Relaxed structures: ZnSe

In ZnSe, one Zn atom in 27 was replaced by Fe, Cd or Hg. All runs used one cell of 54 atoms, in which the atoms and the lattice relaxed.

Fe substituting for Zn in ZnSe (F-43m), 1 in 27, spin-polarized, relaxed in r2SCAN:
{"group": "F-43m", "cell": {"a": 17.001}, "sites": [["Fe", "4a", 0, 0, 0], ["Se", "4d", 0.25, 0.25, 0.75], ["Se", "16e", 0.0832, 0.0832, 0.0832], ["Se", "16e", 0.0833, 0.0833, 0.4167], ["Se", "24g", 0.0834, 0.25, 0.25], ["Se", "48h", 0.0833, 0.0833, 0.75], ["Zn", "16e", 0.1666, 0.1666, 0.3334], ["Zn", "16e", 0.1667, 0.1667, 0.6667], ["Zn", "24f", 0, 0, 0.3333], ["Zn", "48h", 0.0001, 0.1668, 0.1668]]}

Fe substituting for Zn in ZnSe (F-43m), 1 in 27, spin-polarized, relaxed in PBEsol:
{"group": "F-43m", "cell": {"a": 16.896}, "sites": [["Fe", "4a", 0, 0, 0], ["Se", "4d", 0.25, 0.25, 0.75], ["Se", "16e", 0.0823, 0.0823, 0.0823], ["Se", "16e", 0.0833, 0.0833, 0.4167], ["Se", "24g", 0.0834, 0.25, 0.25], ["Se", "48h", 0.0833, 0.0833, 0.7501], ["Zn", "16e", 0.1666, 0.1666, 0.3334], ["Zn", "16e", 0.1667, 0.1667, 0.6667], ["Zn", "24f", 0, 0, 0.3333], ["Zn", "48h", 0.0002, 0.1665, 0.1665]]}

Fe substituting for Zn in ZnSe (F-43m), 1 in 27, spin-polarized, relaxed in r2SCAN+rVV10:
{"group": "F-43m", "cell": {"a": 16.923}, "sites": [["Fe", "4a", 0, 0, 0], ["Se", "4d", 0.25, 0.25, 0.75], ["Se", "16e", 0.0832, 0.0832, 0.0832], ["Se", "16e", 0.0833, 0.0833, 0.4167], ["Se", "24g", 0.0834, 0.25, 0.25], ["Se", "48h", 0.0833, 0.0833, 0.75], ["Zn", "16e", 0.1666, 0.1666, 0.3334], ["Zn", "16e", 0.1667, 0.1667, 0.6667], ["Zn", "24f", 0, 0, 0.3333], ["Zn", "48h", 0.0001, 0.1668, 0.1668]]}

Cd substituting for Zn in ZnSe (F-43m), 1 in 27, relaxed in r2SCAN:
{"group": "F-43m", "cell": {"a": 17.05}, "sites": [["Cd", "4a", 0, 0, 0], ["Se", "4d", 0.25, 0.25, 0.75], ["Se", "16e", 0.0833, 0.0833, 0.4167], ["Se", "16e", 0.0882, 0.0882, 0.0882], ["Se", "24g", 0.0837, 0.25, 0.25], ["Se", "48h", 0.0834, 0.0834, 0.75], ["Zn", "16e", 0.1666, 0.1666, 0.3334], ["Zn", "16e", 0.1667, 0.1667, 0.6667], ["Zn", "24f", 0, 0, 0.3333], ["Zn", "48h", 0.0003, 0.1679, 0.8321]]}

Cd substituting for Zn in ZnSe (F-43m), 1 in 27, relaxed in PBEsol:
{"group": "F-43m", "cell": {"a": 16.953}, "sites": [["Cd", "4a", 0, 0, 0], ["Se", "4d", 0.25, 0.25, 0.75], ["Se", "16e", 0.0833, 0.0833, 0.4167], ["Se", "16e", 0.0881, 0.0881, 0.0881], ["Se", "24g", 0.0837, 0.25, 0.25], ["Se", "48h", 0.0834, 0.0834, 0.75], ["Zn", "16e", 0.1666, 0.1666, 0.3334], ["Zn", "16e", 0.1667, 0.1667, 0.6667], ["Zn", "24f", 0, 0, 0.3333], ["Zn", "48h", 0.0004, 0.1678, 0.8322]]}

Cd substituting for Zn in ZnSe (F-43m), 1 in 27, relaxed in r2SCAN+rVV10:
{"group": "F-43m", "cell": {"a": 16.973}, "sites": [["Cd", "4a", 0, 0, 0], ["Se", "4d", 0.25, 0.25, 0.75], ["Se", "16e", 0.0833, 0.0833, 0.4167], ["Se", "16e", 0.0883, 0.0883, 0.0883], ["Se", "24g", 0.0837, 0.25, 0.25], ["Se", "48h", 0.0834, 0.0834, 0.75], ["Zn", "16e", 0.1666, 0.1666, 0.3334], ["Zn", "16e", 0.1667, 0.1667, 0.6667], ["Zn", "24f", 0, 0, 0.3333], ["Zn", "48h", 0.0004, 0.1679, 0.8321]]}

Cd substituting for Zn in ZnSe (F-43m), 1 in 27, relaxed in HSE06:
{"group": "F-43m", "cell": {"a": 17.155}, "sites": [["Cd", "4a", 0, 0, 0], ["Se", "4d", 0.25, 0.25, 0.75], ["Se", "16e", 0.0833, 0.0833, 0.4167], ["Se", "16e", 0.0879, 0.0879, 0.0879], ["Se", "24g", 0.0837, 0.25, 0.25], ["Se", "48h", 0.0834, 0.0834, 0.75], ["Zn", "16e", 0.1666, 0.1666, 0.3334], ["Zn", "16e", 0.1667, 0.1667, 0.6667], ["Zn", "24f", 0, 0, 0.3333], ["Zn", "48h", 0.0002, 0.1678, 0.8322]]}

Hg substituting for Zn in ZnSe (F-43m), 1 in 27, relaxed in r2SCAN:
{"group": "F-43m", "cell": {"a": 17.054}, "sites": [["Hg", "4a", 0, 0, 0], ["Se", "4d", 0.25, 0.25, 0.75], ["Se", "16e", 0.0833, 0.0833, 0.4167], ["Se", "16e", 0.0889, 0.0889, 0.0889], ["Se", "24g", 0.0837, 0.25, 0.25], ["Se", "48h", 0.0834, 0.0834, 0.75], ["Zn", "16e", 0.1666, 0.1666, 0.3334], ["Zn", "16e", 0.1667, 0.1667, 0.6667], ["Zn", "24f", 0, 0, 0.3333], ["Zn", "48h", 0.0005, 0.1679, 0.8321]]}

Hg substituting for Zn in ZnSe (F-43m), 1 in 27, relaxed in PBEsol:
{"group": "F-43m", "cell": {"a": 16.958}, "sites": [["Hg", "4a", 0, 0, 0], ["Se", "4d", 0.25, 0.25, 0.75], ["Se", "16e", 0.0833, 0.0833, 0.4167], ["Se", "16e", 0.0888, 0.0888, 0.0888], ["Se", "24g", 0.0837, 0.25, 0.25], ["Se", "48h", 0.0834, 0.0834, 0.7499], ["Zn", "16e", 0.1666, 0.1666, 0.3334], ["Zn", "16e", 0.1667, 0.1667, 0.6667], ["Zn", "24f", 0, 0, 0.3333], ["Zn", "48h", 0.0005, 0.1679, 0.8321]]}

Hg substituting for Zn in ZnSe (F-43m), 1 in 27, relaxed in r2SCAN+rVV10:
{"group": "F-43m", "cell": {"a": 16.977}, "sites": [["Hg", "4a", 0, 0, 0], ["Se", "4d", 0.25, 0.25, 0.75], ["Se", "16e", 0.0833, 0.0833, 0.4167], ["Se", "16e", 0.0889, 0.0889, 0.0889], ["Se", "24g", 0.0837, 0.25, 0.25], ["Se", "48h", 0.0834, 0.0834, 0.75], ["Zn", "16e", 0.1666, 0.1666, 0.3334], ["Zn", "16e", 0.1667, 0.1667, 0.6667], ["Zn", "24f", 0, 0, 0.3333], ["Zn", "48h", 0.0005, 0.1679, 0.8321]]}

Hg substituting for Zn in ZnSe (F-43m), 1 in 27, relaxed in HSE06:
{"group": "F-43m", "cell": {"a": 17.158}, "sites": [["Hg", "4a", 0, 0, 0], ["Se", "4d", 0.25, 0.25, 0.75], ["Se", "16e", 0.0833, 0.0833, 0.4167], ["Se", "16e", 0.0884, 0.0884, 0.0884], ["Se", "24g", 0.0837, 0.25, 0.25], ["Se", "48h", 0.0834, 0.0834, 0.75], ["Zn", "16e", 0.1666, 0.1666, 0.3334], ["Zn", "16e", 0.1667, 0.1667, 0.6667], ["Zn", "24f", 0, 0, 0.3333], ["Zn", "48h", 0.0004, 0.1678, 0.8322]]}
